Relaxed structures: LiO

Hydrostatic pressure was applied to LiO. The atoms and the lattice relaxed at each pressure.

LiO (P42/mnm), relaxed in LDA (VASP):
{"group": "P4_2/mnm", "cell": {"a": 4.633, "c": 3.42}, "sites": [["Li", "4f", 0.2336, 0.2336, 0], ["O", "4g", 0.114, 0.114, 0.5]]}

LiO (P42/mnm), relaxed in r2SCAN-L (VASP):
{"group": "P4_2/mnm", "cell": {"a": 4.711, "c": 3.438}, "sites": [["Li", "4f", 0.2374, 0.2374, 0], ["O", "4g", 0.1155, 0.1155, 0.5]]}

LiO (P42/mnm), relaxed in r2SCAN+D3(BJ)-ATM (our DFT code):
{"group": "P4_2/mnm", "cell": {"a": 4.679, "c": 3.442}, "sites": [["Li", "4f", 0.235, 0.235, 0], ["O", "4g", 0.114, 0.114, 0.5]]}

LiO (P42/mnm), at 3 GPa, relaxed in r2SCAN (our DFT code):
{"group": "P4_2/mnm", "cell": {"a": 4.581, "c": 3.459}, "sites": [["Li", "4f", 0.2317, 0.2317, 0], ["O", "4g", 0.1164, 0.1164, 0.5]]}

LiO (P42/mnm), at 3 GPa, relaxed in PBEsol (our DFT code):
{"group": "P4_2/mnm", "cell": {"a": 4.585, "c": 3.462}, "sites": [["Li", "4f", 0.2308, 0.2308, 0], ["O", "4g", 0.1157, 0.1157, 0.5]]}

LiO (P42/mnm), at 3 GPa, relaxed in LDA (VASP):
{"group": "P4_2/mnm", "cell": {"a": 4.474, "c": 3.458}, "sites": [["Li", "4f", 0.2278, 0.2278, 0], ["O", "4g", 0.1181, 0.1181, 0.5]]}

LiO (P42/mnm), at 3 GPa, relaxed in r2SCAN-L (VASP):
{"group": "P4_2/mnm", "cell": {"a": 4.584, "c": 3.438}, "sites": [["Li", "4f", 0.2319, 0.2319, 0], ["O", "4g", 0.1184, 0.1184, 0.5]]}

LiO (P42/mnm), at 6 GPa, relaxed in r2SCAN (our DFT code) (doubtful: two programs disagree under PBEsol):
{"group": "P4_2/mnm", "cell": {"a": 4.432, "c": 3.497}, "sites": [["Li", "4f", 0.2259, 0.2259, 0], ["O", "4g", 0.1203, 0.1203, 0.5]]}

LiO (P42/mnm), at 6 GPa, relaxed in PBEsol (our DFT code) (doubtful: two programs disagree under PBEsol):
{"group": "P4_2/mnm", "cell": {"a": 4.435, "c": 3.497}, "sites": [["Li", "4f", 0.2253, 0.2253, 0], ["O", "4g", 0.1196, 0.1196, 0.5]]}

LiO (P42/mnm), at 6 GPa, relaxed in LDA (VASP):
{"group": "P4_2/mnm", "cell": {"a": 4.32, "c": 3.504}, "sites": [["Li", "4f", 0.2214, 0.2214, 0], ["O", "4g", 0.1225, 0.1225, 0.5]]}

LiO (P42/mnm), at 6 GPa, relaxed in r2SCAN-L (VASP):
{"group": "P4_2/mnm", "cell": {"a": 4.453, "c": 3.461}, "sites": [["Li", "4f", 0.2287, 0.2287, 0], ["O", "4g", 0.1219, 0.1219, 0.5]]}

LiO (P42/mnm), at 12 GPa, relaxed in r2SCAN (our DFT code):
{"group": "P4_2/mnm", "cell": {"a": 4.185, "c": 3.561}, "sites": [["Li", "4f", 0.2153, 0.2153, 0], ["O", "4g", 0.1274, 0.1274, 0.5]]}

LiO (P42/mnm), at 12 GPa, relaxed in PBEsol (our DFT code):
{"group": "P4_2/mnm", "cell": {"a": 4.185, "c": 3.559}, "sites": [["Li", "4f", 0.2148, 0.2148, 0], ["O", "4g", 0.1268, 0.1268, 0.5]]}

LiO (P42/mnm), at 12 GPa, relaxed in LDA (VASP):
{"group": "P4_2/mnm", "cell": {"a": 4.091, "c": 3.561}, "sites": [["Li", "4f", 0.2112, 0.2112, 0], ["O", "4g", 0.1294, 0.1294, 0.5]]}

LiO (P42/mnm), at 12 GPa, relaxed in r2SCAN-L (VASP):
{"group": "P4_2/mnm", "cell": {"a": 4.167, "c": 3.562}, "sites": [["Li", "4f", 0.215, 0.215, 0], ["O", "4g", 0.1304, 0.1304, 0.5]]}

LiO (P42/mnm), at 12 GPa, relaxed in r2SCAN+D3(BJ)-ATM (our DFT code):
{"group": "P4_2/mnm", "cell": {"a": 4.142, "c": 3.57}, "sites": [["Li", "4f", 0.2133, 0.2133, 0], ["O", "4g", 0.1287, 0.1287, 0.5]]}
